Tetragonal HoFe4Al8 from first principles

The starting structure is Materials Project mp-31179.

VASP relaxed the atoms and the lattice in PBE, with PBE PAW potentials (Al, Fe_pv, Ho_3), a 520 eV cutoff, Gaussian smearing of 0.1 eV and 6×6×6 k-points along the computed cell's own vectors. The spins are collinear and spin–orbit coupling is left out, so no moment has an orbital part. An atom's moment is the part within a sphere round it, so the atoms' moments needn't add up to the cell's. In a test, such moments on V to Ni lay typically 0.2 to 0.4 μB from measured ordered moments. In a test, a search of spin orders like the one below ended with antiparallel spins for three in four known antiferromagnets, and with parallel ones for seven in eight ferromagnets.

Computing times, on virtual CPUs of a shared Intel Xeon server
Method | k-points | Work | Runs | Total CPU time
PBE (VASP) | 6×6×6 | 1 cell of 13 atoms, relaxed | 6 | 4 h
A total includes any relaxation, mostly from another method's geometry, and further runs for band edges, spin states, other properties or references, whose cells and meshes can differ.

The 4f electrons of Ho are frozen in the core, as in Ho³⁺, so no computed moment includes theirs. By Hund's rules the free ion has 10 μB, from spin and orbit together, and a crystal's field can lower that. The PBE formation energy is against the pure elements, each relaxed by the same method, and has no fitted corrections. In a test on known compounds, such values lay typically 0.05 eV per atom from measured enthalpies, and over 0.18 in one case of ten. It doesn't show whether the crystal is stable against other compounds.

Net spin moment of the 13-atom cell, without the 4f electrons of Ho: PBE gives 5.32 μB
Formation energy: PBE gives −0.430 eV/atom
Volume: PBE gives 14.56 Å³ per atom

In PBE the state given has parallel spins, and no gap or one of under 0.1 eV. Its spins started with sizes of 3 μB on Fe. The crystal was first relaxed from a start with parallel spins, and two other patterns of signs were then tried at that geometry. The first state is the one given. The nearest other had antiparallel spins that cancel, and lay 4 meV per atom of Fe above it. So small a difference leaves the true order open. The relaxation kept the symmetry of the atoms and their starting spins. Any distortions of under 0.02 Å were then averaged out.

The crystal is tetragonal, I4/mmm (No. 139), with a = 8.687 Å, c = 5.018 Å. These and the sites are of the conventional cell, and the computed one has 13 atoms.

Element | Site | Position | Spin moment in PBE, without the 4f electrons of Ho (μB)
Al | 8i | 0, 0.3401, 0 | −0.02
Al | 8j | 0, 0.2206, 1/2 | −0.02
Fe | 8f | 1/4, 1/4, 1/4 | 1.46
Ho | 2a | 0, 0, 0 | −0.12

The measured ordered moment of Fe is 1 μB (Paixao et al., 2000; it includes the orbital moment).